Relaxed structures: PtSbS

One point defect at a time was put into PtSbS: Sb vacancy; Pt vacancy; S-on-Pt antisite. The perfect cell has 24 atoms. Its lattice was held, and the atoms relaxed.

A neutral Sb vacancy in PtSbS (P213), 24-atom cell, relaxed in r2SCAN (VASP):
{"group": "R3", "cell": {"a": 8.828, "c": 21.625}, "sites": [["Pt", "3a", 0, 0, 0.3714], ["Pt", "3a", 0, 0, 0.8715], ["Pt", "9b", 0.1617, 0.8138, 0.7112], ["Pt", "9b", 0.167, 0.8253, 0.208], ["S", "3a", 0, 0, 0.0722], ["S", "3a", 0, 0, 0.5662], ["S", "9b", 0.0811, 0.6771, 0.9777], ["S", "9b", 0.0923, 0.6762, 0.4743], ["Sb", "3a", 0, 0, 0.1861], ["Sb", "9b", 0.0032, 0.2521, 0.9406], ["Sb", "9b", 0.0116, 0.2597, 0.4364]]}

A neutral Sb vacancy in PtSbS (P213), 24-atom cell, relaxed in PBEsol (VASP):
{"group": "R3", "cell": {"a": 8.735, "c": 21.397}, "sites": [["Pt", "3a", 0, 0, 0.369], ["Pt", "3a", 0, 0, 0.8697], ["Pt", "9b", 0.1574, 0.8067, 0.7119], ["Pt", "9b", 0.1623, 0.8187, 0.2086], ["S", "3a", 0, 0, 0.0709], ["S", "3a", 0, 0, 0.5678], ["S", "9b", 0.0817, 0.6756, 0.9777], ["S", "9b", 0.0914, 0.676, 0.475], ["Sb", "3a", 0, 0, 0.1872], ["Sb", "9b", 0.0072, 0.2576, 0.4359], ["Sb", "9b", 0.0824, 0.4151, 0.6067]]}

A neutral Pt vacancy in PtSbS (P213), 24-atom cell, relaxed in r2SCAN (VASP):
{"group": "R3", "cell": {"a": 8.828, "c": 21.625}, "sites": [["Pt", "3a", 0, 0, 0.3725], ["Pt", "9b", 0.1632, 0.8266, 0.71], ["Pt", "9b", 0.1664, 0.8281, 0.2104], ["S", "3a", 0, 0, 0.0672], ["S", "3a", 0, 0, 0.5685], ["S", "9b", 0.0791, 0.6783, 0.4775], ["S", "9b", 0.0957, 0.6846, 0.9775], ["Sb", "3a", 0, 0, 0.1856], ["Sb", "3a", 0, 0, 0.6853], ["Sb", "9b", 0.0045, 0.2405, 0.936], ["Sb", "9b", 0.0157, 0.2573, 0.4395]]}

A neutral Pt vacancy in PtSbS (P213), 24-atom cell, relaxed in PBEsol (VASP):
{"group": "R3", "cell": {"a": 8.735, "c": 21.397}, "sites": [["Pt", "3a", 0, 0, 0.3705], ["Pt", "9b", 0.1597, 0.8192, 0.7103], ["Pt", "9b", 0.1644, 0.823, 0.2113], ["S", "3a", 0, 0, 0.0666], ["S", "3a", 0, 0, 0.5679], ["S", "9b", 0.0808, 0.6771, 0.4787], ["S", "9b", 0.0948, 0.6839, 0.9775], ["Sb", "3a", 0, 0, 0.1873], ["Sb", "3a", 0, 0, 0.6864], ["Sb", "9b", 0.0122, 0.2565, 0.439], ["Sb", "9b", 0.0997, 0.4322, 0.6008]]}

A neutral S-on-Pt antisite in PtSbS (P213), 24-atom cell, relaxed in r2SCAN (VASP):
{"group": "R3", "cell": {"a": 8.828, "c": 21.625}, "sites": [["Pt", "3a", 0, 0, 0.369], ["Pt", "9b", 0.1627, 0.8247, 0.7106], ["Pt", "9b", 0.1631, 0.8232, 0.2058], ["S", "3a", 0, 0, 0.0669], ["S", "3a", 0, 0, 0.5689], ["S", "3a", 0, 0, 0.8964], ["S", "9b", 0.0715, 0.6773, 0.4731], ["S", "9b", 0.0934, 0.6852, 0.9746], ["Sb", "3a", 0, 0, 0.1839], ["Sb", "3a", 0, 0, 0.6862], ["Sb", "9b", 0.003, 0.2663, 0.9414], ["Sb", "9b", 0.0143, 0.2538, 0.4372]]}

A neutral S-on-Pt antisite in PtSbS (P213), 24-atom cell, relaxed in PBEsol (VASP):
{"group": "R3", "cell": {"a": 8.735, "c": 21.397}, "sites": [["Pt", "3a", 0, 0, 0.3664], ["Pt", "9b", 0.1585, 0.8159, 0.711], ["Pt", "9b", 0.1592, 0.8155, 0.2074], ["S", "3a", 0, 0, 0.0673], ["S", "3a", 0, 0, 0.5686], ["S", "3a", 0, 0, 0.8899], ["S", "9b", 0.0746, 0.6783, 0.474], ["S", "9b", 0.0921, 0.6841, 0.9751], ["Sb", "3a", 0, 0, 0.1874], ["Sb", "3a", 0, 0, 0.688], ["Sb", "9b", 0.0077, 0.2513, 0.4366], ["Sb", "9b", 0.0724, 0.4023, 0.6068]]}
